Magnetic moments of KEuSb3 (Fddd)

The starting structure is that of K2P3 (Fddd), with the K on one of its sites replaced by Eu, and P replaced by Sb.

VASP relaxed the atoms and the lattice in PBE+U, with PBE PAW potentials (K_sv, Sb, Eu), a 520 eV cutoff, Gaussian smearing of 0.1 eV, U = 6 eV on Eu f and 4×4×4 k-points along the computed cell's own vectors. The spins are collinear and spin–orbit coupling is left out, so no moment has an orbital part. An atom's moment is the part within a sphere round it, so the atoms' moments needn't add up to the cell's. In a test, a search of spin orders like the one below ended with antiparallel spins for three in four known antiferromagnets, and with parallel ones for seven in eight ferromagnets.

Computing times, on virtual CPUs of a shared server
Method | k-points | Work | Runs | Total CPU time
PBE+U (VASP) | 4×4×4 | 1 cell of 20 atoms, relaxed | 7 | 44 h
A total includes any relaxation, mostly from another method's geometry, and further runs for band edges, spin states, other properties or references, whose cells and meshes can differ.

The atoms moved far, or the cell changed much in shape, as it relaxed. So its bonds may not be those of the starting structure. The PBE+U formation energy is against the pure elements, each relaxed by the same method, and has no fitted corrections. In a test on known compounds, such values lay typically 0.05 eV per atom from measured enthalpies, and over 0.18 in one case of ten. It doesn't show whether the crystal is stable against other compounds.

The crystal is orthorhombic (Fddd). Its 20-atom cell in POSCAR format:
KEuSb3
1.0
0 7.2297 9.8477
4.8744 0 9.8477
4.8744 7.2297 0
K Sb Eu
4 12 4
Direct
0.857 0.857 0.643
0.643 0.643 0.857
0.607 0.607 0.393
0.393 0.393 0.607
0.6577 0.3383 0.1376
0.0238 0.4762 0.0238
0.7738 0.2262 0.7738
0.9117 0.5923 0.3836
0.2262 0.7738 0.2262
0.8664 0.1376 0.3383
0.3836 0.1124 0.9117
0.4762 0.0238 0.4762
0.1376 0.8664 0.6577
0.5923 0.9117 0.1124
0.3383 0.6577 0.8664
0.1124 0.3836 0.5923
0.1092 0.1092 0.8908
0.8908 0.8908 0.1092
0.3592 0.3592 0.1408
0.1408 0.1408 0.3592

Spin moments in μB, in the same order of atoms:
PBE+U: 0.00 0.00 0.00 0.00 0.01 0.00 0.00 0.01 0.00 −0.01 −0.01 0.00 −0.01 0.01 0.01 −0.01 6.75 −6.75 −6.75 6.75

Net spin moment of the 20-atom cell: PBE+U gives 0.00 μB
Formation energy: PBE+U gives −0.536 eV/atom
Volume: PBE+U gives 34.70 Å³ per atom

In PBE+U the state given has antiparallel spins that cancel, and no gap or one of under 0.1 eV. Its spins started with sizes of 7 μB on Eu. The crystal was first relaxed from a start with parallel spins, and two other patterns of signs were then tried at that geometry. The lower lay 3 meV per atom of Eu below the first state, so it was relaxed in its turn and is the one given. The first had parallel spins, with a net moment of 28.08 μB for this cell. So small a difference leaves the true order open. The relaxation kept the symmetry of the atoms and their starting spins. Any distortions of under 0.02 Å were then averaged out.